Relaxed structures: Cu2InGaO4

A uniaxial stress strained Cu2InGaO4 along [100]. Positive strain is tensile. Indices refer to the conventional cell of the ordered crystal (P2/m). On the hexagonal axes of the simpler crystal in which Ga and In aren't told apart, [100] is of the type <10-10>. The atoms and the rest of the lattice relaxed, so that the only stress is the imposed one.

Cu2InGaO4 (P2/m), relaxed in LDA (VASP):
{"group": "P2/m", "cell": {"a": 5.414, "b": 3.101, "c": 5.965, "beta": 107.98}, "sites": [["Cu", "1a", 0, 0, 0], ["Cu", "1e", 0.5, 0.5, 0], ["Ga", "1f", 0, 0.5, 0.5], ["In", "1g", 0.5, 0, 0.5], ["O", "2m", 0.0863, 0, 0.3197], ["O", "2n", 0.3702, 0.5, 0.6821]]}

Cu2InGaO4 (P2/m), relaxed in revPBE+D3(BJ) (CP2K):
{"group": "P2/m", "cell": {"a": 5.496, "b": 3.149, "c": 6.108, "beta": 107.71}, "sites": [["Cu", "1a", 0, 0, 0], ["Cu", "1e", 0.5, 0.5, 0], ["Ga", "1f", 0, 0.5, 0.5], ["In", "1g", 0.5, 0, 0.5], ["O", "2m", 0.0876, 0, 0.3205], ["O", "2n", 0.3698, 0.5, 0.6817]]}

Cu2InGaO4 (P2/m), -1% uniaxial strain along [100], relaxed in LDA (VASP):
{"group": "P2/m", "cell": {"a": 5.36, "b": 3.111, "c": 5.97, "beta": 107.78}, "sites": [["Cu", "1a", 0, 0, 0], ["Cu", "1e", 0.5, 0.5, 0], ["Ga", "1f", 0, 0.5, 0.5], ["In", "1g", 0.5, 0, 0.5], ["O", "2m", 0.0856, 0, 0.3191], ["O", "2n", 0.371, 0.5, 0.6825]]}

Cu2InGaO4 (P2/m), -1% uniaxial strain along [100], relaxed in revPBE+D3(BJ) (CP2K):
{"group": "P2/m", "cell": {"a": 5.441, "b": 3.16, "c": 6.114, "beta": 107.55}, "sites": [["Cu", "1a", 0, 0, 0], ["Cu", "1e", 0.5, 0.5, 0], ["Ga", "1f", 0, 0.5, 0.5], ["In", "1g", 0.5, 0, 0.5], ["O", "2m", 0.0866, 0, 0.3199], ["O", "2n", 0.3705, 0.5, 0.6821]]}

Cu2InGaO4 (P2/m), -2% uniaxial strain along [100], relaxed in LDA (VASP):
{"group": "P2/m", "cell": {"a": 5.306, "b": 3.123, "c": 5.975, "beta": 107.58}, "sites": [["Cu", "1a", 0, 0, 0], ["Cu", "1e", 0.5, 0.5, 0], ["Ga", "1f", 0, 0.5, 0.5], ["In", "1g", 0.5, 0, 0.5], ["O", "2m", 0.0847, 0, 0.3186], ["O", "2n", 0.3719, 0.5, 0.683]]}

Cu2InGaO4 (P2/m), -2% uniaxial strain along [100], relaxed in revPBE+D3(BJ) (CP2K):
{"group": "P2/m", "cell": {"a": 5.386, "b": 3.171, "c": 6.121, "beta": 107.42}, "sites": [["Cu", "1a", 0, 0, 0], ["Cu", "1e", 0.5, 0.5, 0], ["Ga", "1f", 0, 0.5, 0.5], ["In", "1g", 0.5, 0, 0.5], ["O", "2m", 0.0853, 0, 0.3193], ["O", "2n", 0.3716, 0.5, 0.6824]]}

Cu2InGaO4 (P2/m), -3% uniaxial strain along [100], relaxed in LDA (VASP):
{"group": "P2/m", "cell": {"a": 5.252, "b": 3.135, "c": 5.98, "beta": 107.37}, "sites": [["Cu", "1a", 0, 0, 0], ["Cu", "1e", 0.5, 0.5, 0], ["Ga", "1f", 0, 0.5, 0.5], ["In", "1g", 0.5, 0, 0.5], ["O", "2m", 0.0836, 0, 0.318], ["O", "2n", 0.373, 0.5, 0.6834]]}

Cu2InGaO4 (P2/m), -3% uniaxial strain along [100], relaxed in revPBE+D3(BJ) (CP2K):
{"group": "P2/m", "cell": {"a": 5.331, "b": 3.183, "c": 6.129, "beta": 107.33}, "sites": [["Cu", "1a", 0, 0, 0], ["Cu", "1e", 0.5, 0.5, 0], ["Ga", "1f", 0, 0.5, 0.5], ["In", "1g", 0.5, 0, 0.5], ["O", "2m", 0.0836, 0, 0.3186], ["O", "2n", 0.3731, 0.5, 0.6827]]}

Cu2InGaO4 (P2/m), -3% uniaxial strain along [100], other dimensions held, relaxed in LDA (VASP):
{"group": "P2/m", "cell": {"a": 5.252, "b": 3.101, "c": 5.949, "beta": 107.48}, "sites": [["Cu", "1a", 0, 0, 0], ["Cu", "1e", 0.5, 0.5, 0], ["Ga", "1f", 0, 0.5, 0.5], ["In", "1g", 0.5, 0, 0.5], ["O", "2m", 0.0837, 0, 0.3181], ["O", "2n", 0.3723, 0.5, 0.6837]]}

Cu2InGaO4 (P2/m), -3% uniaxial strain along [100], other dimensions held, relaxed in revPBE+D3(BJ) (CP2K):
{"group": "P2/m", "cell": {"a": 5.331, "b": 3.149, "c": 6.092, "beta": 107.21}, "sites": [["Cu", "1a", 0, 0, 0], ["Cu", "1e", 0.5, 0.5, 0], ["Ga", "1f", 0, 0.5, 0.5], ["In", "1g", 0.5, 0, 0.5], ["O", "2m", 0.0846, 0, 0.3187], ["O", "2n", 0.3718, 0.5, 0.6832]]}
